Computed properties of LaRu2AlO6 (Pmn21)

The starting structure is that of LaScO3 (Pnma), with Sc replaced by Ru and half of the La replaced by Al in one ordered arrangement.

The geometry is from r2SCAN (our DFT code, 500 eV cutoff) under symmetry constraints. Single-point runs followed with the hybrid HSE06 (our DFT code). Values from PBEsol (our DFT code) follow a separate relaxation.

Computing times, on virtual CPUs of a shared AMD EPYC server
Method | k-points | One run
r2SCAN (our DFT code) | 5×6×7 | 2.7 min on 1 CPU
r2SCAN (VASP) | 5×6×7 | not given
PBEsol (our DFT code) | 5×6×7 | 89 s on 1 CPU
r2SCAN (our DFT code, second run) | 5×6×7 | 2 min on 1 CPU
HSE06 (our DFT code) | 5×6×7 | 2 min on 8 CPUs
One run is the wall time to compute the 20-atom cell from scratch, at fixed geometry with those k-points, plus any analysis of its bands, orbitals and charges, which differs between methods.

HSE06 tends to make a metal's bands too wide and its moments too large, so a GGA is often nearer to measurement. The density of states is a broadened average over interpolated bands, and can be 20% or more from the value at the Fermi level itself.

data_LaRu2AlO6
_symmetry_space_group_name_H-M 'Pmn21'
_symmetry_Int_Tables_number 31
_cell_length_a 7.643
_cell_length_b 5.542
_cell_length_c 5.186
_cell_angle_alpha 90
_cell_angle_beta 90
_cell_angle_gamma 90
loop_
_atom_site_label
_atom_site_fract_x
_atom_site_fract_y
_atom_site_fract_z
O1 0 0.7065 0.3017
O2 0 0.1397 0.1062
O3 0.1679 0.003 0.7344
O4 0.3267 0.4283 0.3347
Al1 0 0.8084 0.9566
Ru1 0.2472 0.2423 0.9949
La1 0 0.3197 0.5075

Property | Method and value
Formation energy (eV/atom) | r2SCAN gives −2.073, PBEsol gives −1.930
Volume per atom (Å³) | r2SCAN gives 10.98, PBEsol gives 10.77
Bulk modulus (GPa) | PBEsol gives 219
Density of states within 0.4 eV of E_F (states/eV per atom) | r2SCAN gives 0.59, HSE06 gives 0.27, PBEsol gives 0.61
Shear modulus (GPa) | PBEsol gives 71
Debye temperature from elasticity (K) | PBEsol gives 478

It has no band gap in r2SCAN, and the states at the Fermi level are mainly Ru d and O p. It has none in HSE06 either. The machine-learned potential MACE-MPA-0 disagrees on the shear modulus, giving 52 GPa.

At 0 K, PBEsol finds no imaginary vibration at the zone centre.